Relaxed structures: NiSi2

Films of NiSi2 with (111) faces were cut to different thicknesses. Each has the bulk's composition, and bare surfaces. The in-plane lattice was held at the bulk's, and all atoms relaxed.

The (111) surface of NiSi2 (Fm-3m), 9.4 Å film, relaxed in PBEsol (VASP):
9
Lattice="3.8119 0 0 -1.906 3.3012 0 0 0 20.7941" pbc="T T F"
Si 0 0 6.64
Ni 0 2.201 7.325
Si 1.906 1.1 8.04
Si 0 2.201 9.62
Ni 1.906 1.1 10.397
Si 0 0 11.175
Si 1.906 1.1 12.754
Ni 0 0 13.469
Si 0 2.201 14.154

The (111) surface of NiSi2 (Fm-3m), 12.5 Å film, relaxed in PBEsol (VASP):
12
Lattice="3.8119 0 0 -1.906 3.3012 0 0 0 23.9117" pbc="T T F"
Si 0 0 6.616
Ni 0 2.201 7.314
Si 1.906 1.1 8.037
Si 0 2.201 9.611
Ni 1.906 1.1 10.39
Si 0 0 11.187
Si 1.906 1.1 12.725
Ni 0 0 13.521
Si 0 2.201 14.301
Si 0 0 15.874
Ni 0 2.201 16.598
Si 1.906 1.1 17.296
